Trigonal PdAu3In3Sn3 from first principles

The starting structure is a calculated one, made by putting other elements into a structure from the Materials Project or the Crystallography Open Database and relaxing it with the learned potential PET-OMat.

How was it computed?
Structure relaxed by r2SCAN in our DFT code. Relaxed separately: PBEsol (our DFT code) and the machine-learned potential PET-OMat-S.

Computing times, on virtual CPUs of a shared AMD EPYC server
Method | k-points | One run
r2SCAN (our DFT code) | 8×8×2 | 63 s on 1 CPU
r2SCAN (VASP) | 8×8×2 | not given
PBEsol (our DFT code) | 8×8×2 | 37 s on 1 CPU
HSE06 (our DFT code) | 8×8×2 | 62 s on 6 CPUs
HISS (our DFT code) | 8×8×2 | 63 s on 6 CPUs
PET-OMat-S | n/a | under 1 s on 1 CPU
One run is the wall time to compute the 10-atom cell from scratch, at fixed geometry with those k-points, plus any analysis of its bands, orbitals and charges, which differs between methods.

The density of states is a broadened average over interpolated bands, and can be 20% or more from the value at the Fermi level itself.

Where are the atoms?
data_PdAu3In3Sn3
_symmetry_space_group_name_H-M 'P3m1'
_symmetry_Int_Tables_number 156
_cell_length_a 4.458
_cell_length_b 4.458
_cell_length_c 13.326
_cell_angle_alpha 90
_cell_angle_beta 90
_cell_angle_gamma 120
loop_
_atom_site_label
_atom_site_fract_x
_atom_site_fract_y
_atom_site_fract_z
Pd1 0 0 0.0013
In1 0 0 0.4231
In2 0.6667 0.3333 0.2836
In3 0.6667 0.3333 0.9355
Sn1 0 0 0.7961
Sn2 0.3333 0.6667 0.095
Sn3 0.3333 0.6667 0.6021
Au1 0 0 0.2082
Au2 0.6667 0.3333 0.5009
Au3 0.6667 0.3333 0.7148

What does the calculation predict?
Formation energy (eV/atom): r2SCAN gives −0.270, PBEsol gives −0.284, PET-OMat-S gives −0.272
Volume per atom (Å³): r2SCAN gives 22.94, PBEsol gives 22.52, PET-OMat-S gives 23.92
Bulk modulus (GPa): PBEsol gives 84, PET-OMat-S gives 64
Density of states at E_F (states/eV per atom): r2SCAN gives 0.33, PBEsol gives 0.35
Shear modulus (GPa): PBEsol gives 23, PET-OMat-S gives 17

It has no band gap in r2SCAN. It has none in HSE06 or HISS either.

What is known of its stability?
At 0 K, PBEsol finds no imaginary vibration at the zone centre.